Relaxed structures: Zr2SnPtSe8

A uniaxial stress strained a sheet of Zr2SnPtSe8 along a shortest lattice vector. Positive strain is tensile. The atoms and the rest of the lattice relaxed, so that the only stress is the imposed one.

A sheet of Zr2SnPtSe8, -1.6% uniaxial strain along a shortest lattice vector, relaxed in LDA (GPAW):
12
Lattice="3.549 -6.423 0 3.6762 6.4217 0 0 0 16.2103" pbc="T T F"
Se 1.705 1.15 6.484
Se 3.737 4.249 6.54
Se 3.453 -2.158 6.575
Se 5.382 1.224 6.583
Pt 1.775 -3.212 8.105
Zr 0 0 8.105
Sn 3.613 -0.001 8.105
Zr 1.838 3.211 8.105
Se 1.843 -1.226 9.627
Se 3.772 2.157 9.635
Se 3.488 -4.25 9.671
Se 5.52 -1.151 9.726

A sheet of Zr2SnPtSe8, -0.8% uniaxial strain along a shortest lattice vector, relaxed in LDA (GPAW):
12
Lattice="3.578 -6.4095 0 3.7059 6.408 0 0 0 16.2103" pbc="T T F"
Se 1.719 1.141 6.489
Se 3.769 4.231 6.546
Se 3.479 -2.16 6.583
Se 5.427 1.215 6.587
Pt 1.789 -3.205 8.105
Zr 0 0 8.105
Sn 3.642 -0.001 8.105
Zr 1.853 3.204 8.105
Se 1.857 -1.216 9.623
Se 3.805 2.158 9.628
Se 3.515 -4.232 9.664
Se 5.565 -1.143 9.722

A sheet of Zr2SnPtSe8, +0.8% uniaxial strain along a shortest lattice vector, relaxed in LDA (GPAW):
12
Lattice="3.6363 -6.3822 0 3.7652 6.3803 0 0 0 16.2103" pbc="T T F"
Se 1.745 1.124 6.498
Se 3.531 -2.163 6.599
Se 5.516 1.195 6.594
Se 3.831 4.194 6.56
Pt 1.818 -3.191 8.105
Zr 0 0 8.105
Sn 3.701 -0.001 8.105
Zr 1.883 3.19 8.105
Se 1.885 -1.197 9.616
Se 3.87 2.161 9.612
Se 3.57 -4.196 9.651
Se 5.656 -1.126 9.712

A sheet of Zr2SnPtSe8, +1.6% uniaxial strain along a shortest lattice vector, relaxed in LDA (GPAW):
12
Lattice="3.6655 -6.3686 0 3.7946 6.3662 0 0 0 16.2103" pbc="T T F"
Se 1.758 1.115 6.503
Se 3.558 -2.164 6.607
Se 5.561 1.185 6.598
Se 3.862 4.176 6.567
Pt 1.833 -3.184 8.105
Zr 0 0 8.105
Sn 3.73 -0.001 8.105
Zr 1.897 3.183 8.105
Se 3.598 -4.178 9.644
Se 1.899 -1.187 9.612
Se 3.902 2.162 9.604
Se 5.702 -1.117 9.708

A sheet of Zr2SnPtSe8, +1.6% uniaxial strain along a shortest lattice vector, other dimensions held, relaxed in LDA (GPAW):
12
Lattice="3.6648 -6.3958 0 3.7955 6.394 0 0 0 16.2103" pbc="T T F"
Se 1.759 1.122 6.507
Se 3.558 -2.172 6.61
Se 5.562 1.194 6.603
Se 3.863 4.198 6.57
Pt 1.832 -3.198 8.105
Zr 0 0 8.105
Sn 3.73 -0.001 8.105
Zr 1.898 3.197 8.105
Se 3.597 -4.199 9.64
Se 1.898 -1.196 9.607
Se 3.902 2.17 9.601
Se 5.701 -1.124 9.703
